Zr3Ti2Si3 (Cmcm)

Zr3Ti2Si3 was derived from Zr3Co2Si3 (Cmcm) by replacing Co by Ti.

How was it computed?
We optimised the atoms and lattice with plane-wave r2SCAN in VASP, keeping the symmetry. For comparison we relaxed it with PBEsol (GPAW) and the machine-learned potential PET-OMat-S.

Computing times, on virtual CPUs of a shared Intel Xeon server
Method | k-points | One run
r2SCAN (VASP) | 9×9×3 | not given
PBEsol (GPAW) | 9×9×3 | 10 min on 8 CPUs
PET-OMat-S | n/a | under 1 s on 1 CPU
One run is the wall time to compute the 16-atom cell from scratch, at fixed geometry with those k-points, plus any analysis of its bands, orbitals and charges, which differs between methods.

The density of states is a broadened average over interpolated bands, and can be 20% or more from the value at the Fermi level itself.

Where are the atoms?
The crystal is orthorhombic (Cmcm). Its primitive cell in fractional coordinates:
a, b, c = 5.959, 5.959, 13.388 Å; α, β, γ = 90°, 90°, 142.88°
Si 0.1531 0.8469 0.25
Si 0.8469 0.1531 0.75
Si 0.9054 0.0946 0.0382
Si 0.0946 0.9054 0.9618
Si 0.0946 0.9054 0.5382
Si 0.9054 0.0946 0.4618
Ti 0.7277 0.2723 0.5831
Ti 0.2723 0.7277 0.4169
Ti 0.2723 0.7277 0.0831
Ti 0.7277 0.2723 0.9169
Zr 0.8549 0.1451 0.25
Zr 0.1451 0.8549 0.75
Zr 0.5603 0.4397 0.1178
Zr 0.4397 0.5603 0.8822
Zr 0.4397 0.5603 0.6178
Zr 0.5603 0.4397 0.3822

What is known of its stability?
At 0 K, PET-OMat-S finds no imaginary vibration in a supercell of 64 atoms.

What does the calculation predict?
Property | r2SCAN | PBEsol | PET-OMat-S
Formation energy (eV/atom) | −0.798 | −0.811 | −0.768
Volume per atom (Å³) | 17.93 | 17.47 | 17.98
Bulk modulus (GPa) | n/a | n/a | 127
Density of states within 0.4 eV of E_F (states/eV per atom) | 0.78 | 0.86 | n/a

It has no band gap in r2SCAN, and the states at the Fermi level are mainly Ti d and Zr d.